Computed properties of HfTiNi2Sn2 (Pmn21)

The starting structure is that of HfNiSn (F-43m), with 1/2 of the Hf replaced by Ti in one ordered arrangement.

How was it computed?
Structure relaxed by PBE in a DFT program. Relaxed separately: the machine-learned potential PET-OMat-S and r2SCAN.

Computing times, on virtual CPUs of a shared Intel Xeon (Granite Rapids) server
Method | k-points | One run
PBE | 6×3×4 | 1.8 min on 2 CPUs
r2SCAN | 6×3×4 | 72 s on 2 CPUs
PET-OMat-S | n/a | under 1 s on 1 CPU
One run is the wall time to compute the 12-atom cell from scratch, at fixed geometry with those k-points, plus any analysis of its bands, orbitals and charges, which differs between methods.

The properties listed below are for a state with no moment on Ni.

Where are the atoms?
data_HfTiNi2Sn2
_symmetry_space_group_name_H-M 'Pmn21'
_symmetry_Int_Tables_number 31
_cell_length_a 4.272
_cell_length_b 8.533
_cell_length_c 6.049
_cell_angle_alpha 90
_cell_angle_beta 90
_cell_angle_gamma 90
loop_
_atom_site_label
_atom_site_fract_x
_atom_site_fract_y
_atom_site_fract_z
Ti1 0 0.1243 0.0022
Ni1 0 0.3702 0.2464
Ni2 0 0.8791 0.2521
Sn1 0 0.12 0.5042
Sn2 0 0.6304 0.4968
Hf1 0 0.6254 0.9982

What does the calculation predict?
Band gap (eV): PBE gives 0.41, r2SCAN gives 0.52
Formation energy (eV/atom): PBE gives −0.572, PET-OMat-S gives −0.579, r2SCAN gives −0.627
Volume per atom (Å³): PBE gives 18.38, PET-OMat-S gives 18.27, r2SCAN gives 17.96
Bulk modulus (GPa): PBE gives 125, PET-OMat-S gives 124, r2SCAN gives 137
Harmonic-mean hole mass (m_e): PBE gives 0.74, r2SCAN gives 0.68
Shear modulus (GPa): PBE gives 72, PET-OMat-S gives 71, r2SCAN gives 81
Debye temperature from elasticity (K): PBE gives 360, PET-OMat-S gives 357, r2SCAN gives 379

In PBE the gap is direct; the valence edge is mainly Ti d and Hf d; the conduction edge is mainly Ni d and Ti d.

What is known of its stability?
At 0 K, PBE finds no imaginary vibration at the zone centre.